Computed properties of CsSmS2 (P63/mmc)

The starting structure is a calculated one from the Open Quantum Materials Database.

Structure relaxed by PBEsol in our DFT code. Also run on that structure: PBEsol+SOC (VASP) and PBEsol+U (VASP; U = 6 eV on Sm f).

Computing times, on virtual CPUs of a shared AMD EPYC server
Method | k-points | One run
PBEsol (our DFT code) | 10×10×2 | 34 s on 4 CPUs
PBEsol+SOC (VASP) | 10×10×2 | not given
PBEsol+U (VASP) | 10×10×2 | not given
r2SCAN (our DFT code) | 10×10×2 | 32 s on 4 CPUs
TM (VASP) | 10×10×2 | not given
r2SCAN (VASP) | 10×10×2 | not given
HSE06 (our DFT code) | 6×6×1 | 2.4 min on 2 CPUs
One run is the wall time to compute the 8-atom cell from scratch, at fixed geometry with those k-points, plus any analysis of its bands, orbitals and charges, which differs between methods.

The formation energy's elemental references include the S8 molecule. PBEsol: Without U the 4f levels lie too near the Fermi level. PBEsol+SOC: Without U the 4f levels lie too near the Fermi level; the spins' axis needn't be the easy one; such a functional's orbital moments tend to be too small, by 30 to 50% in metallic Fe and Co and several times over in CoO; the orbital moments and any gap depend on which of an open shell's states the run finds, which needn't be the lowest. PBEsol+U: An open 4f shell can settle in one of several states. The density of states is a broadened average over interpolated bands, and can be 20% or more from the value at the Fermi level itself. Bulk CsSmS2 was computed with parallel spins. At its relaxed geometry under PBEsol, the lower of two antiparallel starts ends within 15 meV per magnetic atom, so the true order is left open. The k-mesh alone can make changes of about 3% in the density of states, so its trend here is hardly resolved.

Hexagonal, P63/mmc (No. 194), with a = 4.152 Å, c = 15.717 Å
S 4f (2/3, 1/3, 0.0917)
Cs 2c (1/3, 2/3, 1/4)
Sm 2a (0, 0, 0)

Property | PBEsol | PBEsol+SOC | PBEsol+U
Formation energy (eV/atom) | −1.723 | n/a | n/a
Density of states within 0.4 eV of E_F (states/eV per atom) | 1.83 | 1.63 | 0.92

The hybrid HSE06 in the program VASP has no result, as it failed a test of convergence.

The measured lattice constant a is 4.156 Å (quoted by Havlák et al., 2015), while PBEsol gives 4.152 Å. The measured lattice constant c is 16.011 Å (quoted by Havlák et al., 2015), while PBEsol gives 15.717 Å.

At 0 K, PBEsol finds no imaginary vibration at the zone centre.